Relaxed structures: Nb2CO2Se

Films of Nb2CO2Se with (100) faces were cut to different thicknesses. Each has the bulk's composition, and bare surfaces. Indices refer to the conventional cell of the ordered crystal (P21). The in-plane lattice was held at the bulk's, and all atoms relaxed.

The (100) surface of Nb2CO2Se (P21), 5.4 Å film, relaxed in PBEsol (GPAW):
12
Lattice="6.5563 0 0 0 5.102 0 0 0 18.1123" pbc="T T F"
Se 4.312 4.873 6.507
O 1.195 0.832 7.304
Nb 3.083 1.364 7.825
Nb 6.494 4.751 8.032
C 4.564 2.658 8.227
O 1.319 3.38 8.491
O 3.22 0.829 9.621
C 6.532 0.107 9.886
Nb 4.601 2.2 10.08
Nb 1.456 3.915 10.288
O 3.345 3.383 10.808
Se 0.227 2.322 11.605

The (100) surface of Nb2CO2Se (P21), 10.9 Å film, relaxed in PBEsol (GPAW):
24
Lattice="6.5563 0 0 0 5.102 0 0 0 23.548" pbc="T T F"
Se 0.312 1.981 5.247
Nb 0.69 1.609 7.461
O 0.417 4.89 7.749
O 2.584 1.647 7.777
C 5.584 2.503 8.443
Nb 3.887 1.757 9.121
Nb 6.297 4.082 9.32
O 1.487 3.278 9.809
C 4.586 0.062 9.898
O 3.567 2.224 11.025
Se 0.88 0.699 11.443
Nb 2.023 3.328 11.722
Nb 4.787 0.777 11.826
Se 5.929 3.25 12.105
O 3.242 4.775 12.523
C 2.224 2.613 13.65
O 5.322 0.727 13.739
Nb 0.513 1.531 14.228
Nb 2.922 4.308 14.427
C 1.225 5.054 15.105
O 6.392 2.339 15.799
O 4.225 4.198 15.771
Nb 6.119 4.16 16.087
Se 6.497 4.532 18.301

The (100) surface of Nb2CO2Se (P21), 16.3 Å film, relaxed in PBEsol (GPAW):
36
Lattice="6.5563 0 0 0 5.102 0 0 0 28.9837" pbc="T T F"
Se 0.881 2.412 5.226
Nb 0.967 1.939 7.457
O 0.729 0.088 7.676
O 2.745 2.151 8.153
C 5.834 2.754 8.371
Nb 6.413 4.446 9.167
Nb 4.184 2.105 9.365
C 4.666 0.256 9.827
O 1.437 3.71 10.038
O 3.067 1.896 11.24
Se 5.463 3.039 11.698
Se 0.499 0.574 11.849
Nb 1.57 3.065 11.834
Nb 4.375 0.552 11.894
O 2.959 4.381 12.556
O 4.85 0.524 13.807
C 1.215 2.9 13.878
Nb 6.435 1.474 14.477
Nb 2.644 4.025 14.507
C 1.308 0.349 15.106
O 4.229 3.075 15.177
O 6.12 1.83 16.428
Se 2.024 3.125 17.135
Nb 4.704 3.103 17.09
Nb 0.953 0.514 17.15
Se 3.616 0.488 17.285
O 6.012 4.447 17.743
O 1.086 1.159 18.945
C 4.413 2.807 19.157
Nb 4.895 4.656 19.619
Nb 2.666 1.895 19.817
C 3.245 0.203 20.613
O 6.334 4.702 20.83
O 1.794 2.639 21.308
Nb 1.555 4.49 21.527
Se 1.642 4.963 23.758
